Relaxed structures: Hf2NbMoN4

Biaxial strain was applied to Hf2NbMoN4 in the (0001) plane. Positive strain is tensile. The atoms and the rest of the lattice relaxed, so that the only stress is the imposed one.

Hf2NbMoN4 (P3m1), unstable to distortion according to a learned potential, relaxed in LDA (GPAW):
{"group": "P3m1", "cell": {"a": 2.947, "c": 11.392}, "sites": [["Hf", "1a", 0, 0, 0.0036], ["Hf", "1a", 0, 0, 0.7486], ["Mo", "1a", 0, 0, 0.2519], ["N", "1b", "1/3", "2/3", 0.372], ["N", "1b", "1/3", "2/3", 0.876], ["N", "1c", "2/3", "1/3", 0.1322], ["N", "1c", "2/3", "1/3", 0.6194], ["Nb", "1a", 0, 0, 0.4963]]}

Hf2NbMoN4 (P3m1), -1.6% biaxial strain in the (0001) plane, relaxed in PBE (VASP):
{"group": "P3m1", "cell": {"a": 2.958, "c": 11.643}, "sites": [["Hf", "1a", 0, 0, 0.0033], ["Hf", "1a", 0, 0, 0.749], ["Mo", "1a", 0, 0, 0.2515], ["N", "1b", "1/3", "2/3", 0.3719], ["N", "1b", "1/3", "2/3", 0.8763], ["N", "1c", "2/3", "1/3", 0.1306], ["N", "1c", "2/3", "1/3", 0.6204], ["Nb", "1a", 0, 0, 0.4969]]}

Hf2NbMoN4 (P3m1), -0.8% biaxial strain in the (0001) plane, relaxed in PBE (VASP):
{"group": "P3m1", "cell": {"a": 2.982, "c": 11.591}, "sites": [["Hf", "1a", 0, 0, 0.0035], ["Hf", "1a", 0, 0, 0.7489], ["Mo", "1a", 0, 0, 0.2517], ["N", "1b", "1/3", "2/3", 0.3719], ["N", "1b", "1/3", "2/3", 0.8762], ["N", "1c", "2/3", "1/3", 0.13], ["N", "1c", "2/3", "1/3", 0.6211], ["Nb", "1a", 0, 0, 0.4968]]}

Hf2NbMoN4 (P3m1), +0.8% biaxial strain in the (0001) plane, relaxed in PBE (VASP):
{"group": "P3m1", "cell": {"a": 3.03, "c": 11.476}, "sites": [["Hf", "1a", 0, 0, 0.0038], ["Hf", "1a", 0, 0, 0.7488], ["Mo", "1a", 0, 0, 0.2522], ["N", "1b", "1/3", "2/3", 0.3718], ["N", "1b", "1/3", "2/3", 0.8758], ["N", "1c", "2/3", "1/3", 0.1283], ["N", "1c", "2/3", "1/3", 0.6228], ["Nb", "1a", 0, 0, 0.4965]]}

Hf2NbMoN4 (P3m1), +1.6% biaxial strain in the (0001) plane, relaxed in PBE (VASP):
{"group": "P3m1", "cell": {"a": 3.054, "c": 11.413}, "sites": [["Hf", "1a", 0, 0, 0.004], ["Hf", "1a", 0, 0, 0.7488], ["Mo", "1a", 0, 0, 0.2526], ["N", "1b", "1/3", "2/3", 0.3717], ["N", "1b", "1/3", "2/3", 0.8756], ["N", "1c", "2/3", "1/3", 0.1272], ["N", "1c", "2/3", "1/3", 0.6238], ["Nb", "1a", 0, 0, 0.4963]]}

Hf2NbMoN4 (P3m1), +1.6% biaxial strain in the (0001) plane, relaxed in LDA (GPAW):
{"group": "P3m1", "cell": {"a": 2.994, "c": 11.274}, "sites": [["Hf", "1a", 0, 0, 0.0039], ["Hf", "1a", 0, 0, 0.7485], ["Mo", "1a", 0, 0, 0.2522], ["N", "1b", "1/3", "2/3", 0.372], ["N", "1b", "1/3", "2/3", 0.8758], ["N", "1c", "2/3", "1/3", 0.1309], ["N", "1c", "2/3", "1/3", 0.6207], ["Nb", "1a", 0, 0, 0.496]]}

Hf2NbMoN4 (P3m1), +1.6% biaxial strain in the (0001) plane, other dimensions held, relaxed in PBE (VASP):
{"group": "P3m1", "cell": {"a": 3.054, "c": 11.536}, "sites": [["Hf", "1a", 0, 0, 0.004], ["Hf", "1a", 0, 0, 0.7488], ["Mo", "1a", 0, 0, 0.2525], ["N", "1b", "1/3", "2/3", 0.3717], ["N", "1b", "1/3", "2/3", 0.8758], ["N", "1c", "2/3", "1/3", 0.1276], ["N", "1c", "2/3", "1/3", 0.6233], ["Nb", "1a", 0, 0, 0.4964]]}
